Relaxed structures: MgPb3Se4

One point defect at a time was put into MgPb3Se4: Mg vacancy; Pb vacancy (site 2 of 2); Pb interstitial. The perfect cell has 32 atoms. Its lattice was held, and the atoms relaxed.

A neutral Mg vacancy in MgPb3Se4 (R-3m), 32-atom cell, relaxed in r2SCAN (VASP):
{"group": "R-3m", "cell": {"a": 8.462, "c": 42.108}, "sites": [["Mg", "9e", 0, 0.5, 0], ["Pb", "3b", 0, 0, 0.5], ["Pb", "6c", 0, 0, 0.2577], ["Pb", "9d", 0, 0.5, 0.5], ["Pb", "18h", 0.0029, 0.5015, 0.7451], ["Se", "6c", 0, 0, 0.1228], ["Se", "6c", 0, 0, 0.3678], ["Se", "18h", 0.0031, 0.5015, 0.1231], ["Se", "18h", 0.0177, 0.5088, 0.3686]]}

A neutral Mg vacancy in MgPb3Se4 (R-3m), 32-atom cell, relaxed in PBE (VASP):
{"group": "R-3m", "cell": {"a": 8.528, "c": 42.26}, "sites": [["Mg", "9e", 0, 0.5, 0], ["Pb", "3b", 0, 0, 0.5], ["Pb", "6c", 0, 0, 0.2578], ["Pb", "9d", 0, 0.5, 0.5], ["Pb", "18h", 0.0027, 0.5013, 0.7451], ["Se", "6c", 0, 0, 0.1227], ["Se", "6c", 0, 0, 0.3677], ["Se", "18h", 0.0026, 0.5013, 0.123], ["Se", "18h", 0.0172, 0.5086, 0.3684]]}

A neutral Pb vacancy (site 2 of 2) in MgPb3Se4 (R-3m), 32-atom cell, relaxed in r2SCAN (VASP):
{"group": "R-3m", "cell": {"a": 8.462, "c": 42.108}, "sites": [["Mg", "3b", 0, 0, 0.5], ["Mg", "9d", 0, 0.5, 0.5], ["Pb", "6c", 0, 0, 0.2486], ["Pb", "9e", 0, 0.5, 0], ["Pb", "18h", 0.0041, 0.5021, 0.7531], ["Se", "6c", 0, 0, 0.1321], ["Se", "6c", 0, 0, 0.377], ["Se", "18h", 0.0007, 0.5004, 0.133], ["Se", "18h", 0.0029, 0.5015, 0.3779]]}

A neutral Pb vacancy (site 2 of 2) in MgPb3Se4 (R-3m), 32-atom cell, relaxed in PBE (VASP):
{"group": "R-3m", "cell": {"a": 8.528, "c": 42.26}, "sites": [["Mg", "3a", 0, 0, 0], ["Mg", "9e", 0, 0.5, 0], ["Pb", "6c", 0, 0, 0.2513], ["Pb", "9d", 0, 0.5, 0.5], ["Pb", "18h", 0.004, 0.502, 0.2532], ["Se", "6c", 0, 0, 0.123], ["Se", "6c", 0, 0, 0.3678], ["Se", "18h", 0.0006, 0.5003, 0.6332], ["Se", "18h", 0.0029, 0.5015, 0.878]]}

A neutral Pb interstitial in MgPb3Se4 (R-3m), 32-atom cell, relaxed in r2SCAN (VASP):
{"group": "R3m", "cell": {"a": 8.462, "c": 42.108}, "sites": [["Mg", "3a", 0, 0, 0.9997], ["Mg", "9b", 0.167, 0.3341, 0.3329], ["Pb", "3a", 0, 0, 0.2565], ["Pb", "3a", 0, 0, 0.4962], ["Pb", "3a", 0, 0, 0.7386], ["Pb", "3a", 0, 0, 0.8198], ["Pb", "9b", 0.1671, 0.3343, 0.5908], ["Pb", "9b", 0.1695, 0.3391, 0.076], ["Pb", "9b", 0.207, 0.4141, 0.8379], ["Se", "3a", 0, 0, 0.1112], ["Se", "3a", 0, 0, 0.3629], ["Se", "3a", 0, 0, 0.6347], ["Se", "3a", 0, 0, 0.8878], ["Se", "9b", 0.0024, 0.5012, 0.3652], ["Se", "9b", 0.0159, 0.508, 0.1191], ["Se", "9b", 0.1676, 0.3352, 0.9661], ["Se", "9b", 0.1744, 0.3488, 0.2134]]}

A neutral Pb interstitial in MgPb3Se4 (R-3m), 32-atom cell, relaxed in PBE (VASP):
{"group": "R3m", "cell": {"a": 8.528, "c": 42.26}, "sites": [["Mg", "3a", 0, 0, 0.9995], ["Mg", "9b", 0.1671, 0.3342, 0.3328], ["Pb", "3a", 0, 0, 0.2561], ["Pb", "3a", 0, 0, 0.4965], ["Pb", "3a", 0, 0, 0.7385], ["Pb", "3a", 0, 0, 0.8193], ["Pb", "9b", 0.1674, 0.3349, 0.5909], ["Pb", "9b", 0.1694, 0.3389, 0.0759], ["Pb", "9b", 0.2064, 0.4128, 0.8378], ["Se", "3a", 0, 0, 0.1118], ["Se", "3a", 0, 0, 0.363], ["Se", "3a", 0, 0, 0.6347], ["Se", "3a", 0, 0, 0.8874], ["Se", "9b", 0.002, 0.501, 0.3651], ["Se", "9b", 0.0164, 0.5082, 0.1192], ["Se", "9b", 0.168, 0.336, 0.9664], ["Se", "9b", 0.1748, 0.3496, 0.2135]]}
